Relaxed structures: Mg2Si

One point defect at a time was put into Mg2Si: Mg-on-Si antisite; Si interstitial; Li interstitial. The perfect cell has 24 atoms. Its lattice was held, and the atoms relaxed.

A neutral Mg-on-Si antisite in Mg2Si (Fm-3m), 24-atom cell, spin-polarized, relaxed in PBEsol (VASP):
{"group": "Fm-3m", "cell": {"a": 12.649}, "sites": [["Mg", "4a", 0, 0, 0], ["Mg", "32f", 0.124, 0.124, 0.376], ["Mg", "32f", 0.1293, 0.1293, 0.1293], ["Si", "4b", 0, 0, 0.5], ["Si", "24d", 0, 0.25, 0.25]]}

A neutral Si interstitial in Mg2Si (Fm-3m), 24-atom cell, spin-polarized, relaxed in PBEsol (VASP):
{"group": "Fm-3m", "cell": {"a": 12.649}, "sites": [["Mg", "32f", 0.1243, 0.1243, 0.1243], ["Mg", "32f", 0.1284, 0.1284, 0.3716], ["Si", "4b", 0, 0, 0.5], ["Si", "8c", 0.25, 0.25, 0.25], ["Si", "24e", 0, 0, 0.2521]]}

A neutral Li interstitial in Mg2Si (Fm-3m), 24-atom cell, relaxed in PBEsol (VASP):
{"group": "Fm-3m", "cell": {"a": 12.649}, "sites": [["Li", "4b", 0, 0, 0.5], ["Mg", "32f", 0.1237, 0.1237, 0.1237], ["Mg", "32f", 0.1287, 0.1287, 0.3713], ["Si", "8c", 0.25, 0.25, 0.25], ["Si", "24e", 0, 0, 0.2535]]}
